Relaxed structures: Sb2S3

In Sb2S3, every S atom was replaced by O or Te. Each began in the structure of Sb2S3, and the atoms and the lattice relaxed within its symmetry.

Sb2S3 (R-3c), unstable to distortion according to a learned potential, relaxed in r2SCAN (VASP):
{"group": "R-3c", "cell": {"a": 7.554, "c": 17.077}, "sites": [["S", "18e", 0, 0.26, 0.25], ["Sb", "12c", 0, 0, 0.1538]]}

Sb2S3 (R-3c), unstable to distortion according to a learned potential, relaxed in r2SCAN-L (VASP):
{"group": "R-3c", "cell": {"a": 7.634, "c": 16.777}, "sites": [["S", "18e", 0, 0.256, 0.25], ["Sb", "12c", 0, 0, 0.1522]]}

Sb2O3 (R-3c), unstable to distortion according to a learned potential, relaxed in r2SCAN (VASP):
{"group": "R-3c", "cell": {"a": 6.402, "c": 13.163}, "sites": [["O", "18e", 0, 0.2335, 0.25], ["Sb", "12c", 0, 0, 0.1394]]}

Sb2O3 (R-3c), unstable to distortion according to a learned potential, relaxed in PBEsol (GPAW):
{"group": "R-3c", "cell": {"a": 6.315, "c": 13.031}, "sites": [["O", "18e", 0, 0.2381, 0.25], ["Sb", "12c", 0, 0, 0.137]]}

Sb2O3 (R-3c), unstable to distortion according to a learned potential, relaxed in r2SCAN-L (VASP):
{"group": "R-3c", "cell": {"a": 6.415, "c": 13.207}, "sites": [["O", "18e", 0, 0.2339, 0.25], ["Sb", "12c", 0, 0, 0.1393]]}

Sb2Te3 (R-3c), relaxed in PBEsol (GPAW):
{"group": "R-3c", "cell": {"a": 7.588, "c": 20.904}, "sites": [["Sb", "12c", 0, 0, 0.158], ["Te", "18e", 0, 0.3069, 0.75]]}

Sb2Te3 (R-3c), relaxed in r2SCAN-L (VASP):
{"group": "R-3c", "cell": {"a": 7.717, "c": 21.33}, "sites": [["Sb", "12c", 0, 0, 0.1622], ["Te", "18e", 0, 0.3042, 0.25]]}
